Computed properties of BiGaSe2Te (Cm)

This crystal was derived from SbGaSe2Te (Cm; itself made from Sb2Se2Te by substitution) by replacing Sb by Bi.

How was it computed?
VASP relaxed the cell in rev-vdW-DF2, with PBE PAW potentials (Ga_d, Se, Te, Bi_d), a 450 eV cutoff, Gaussian smearing of 0.1 eV. That geometry also served for the hybrid HSE06+D3(BJ) (VASP) and r2SCAN (VASP).

Computing times, on virtual CPUs of a shared Intel Xeon server
Method | k-points | One run
rev-vdW-DF2 (VASP) | 9×5×9 | 3.5 min on 6 CPUs
r2SCAN (VASP) | 9×5×9 | 7.4 min on 6 CPUs
HSE06+D3(BJ) (VASP) | 5×3×5 | 18 min on 16 CPUs
One run is the wall time to compute the 10-atom cell from scratch, at fixed geometry with those k-points, plus any analysis of its bands, orbitals and charges, which differs between methods.

An atom moved by 1.2 Å as the cell relaxed, so its bonds may not be those that it was built with. The cell's proportions changed by 26% as it relaxed. Spin-orbit coupling is left out of the properties listed below, though the crystal holds Bi and Te.

What does the calculation predict?
Band gap (eV): rev-vdW-DF2 gives 0.24, HSE06+D3(BJ) gives 0.82, r2SCAN gives 0.51
Formation energy (eV/atom): rev-vdW-DF2 gives −0.342
Volume per atom (Å³): rev-vdW-DF2 gives 30.13
Harmonic-mean electron mass (m_e): r2SCAN gives 0.338
Harmonic-mean hole mass (m_e): r2SCAN gives 0.27

Where are the atoms?
The crystal is monoclinic (Cm). Its primitive cell in extended XYZ format, in Å:
10
Lattice="0 4.1518 0 -0.2254 0 6.7254 10.7618 -2.0759 0.91" pbc="T T T"
Ga 2.663 2.076 2.186
Ga 7.673 2.076 1.956
Se 9.946 2.076 1.062
Se 3.054 2.076 6.585
Se 0.456 2.076 3.234
Se 3.721 0 3.256
Bi 1.561 0 5.116
Bi 8.603 0 5.851
Te 6.86 2.076 4.407
Te 6.385 0 0.806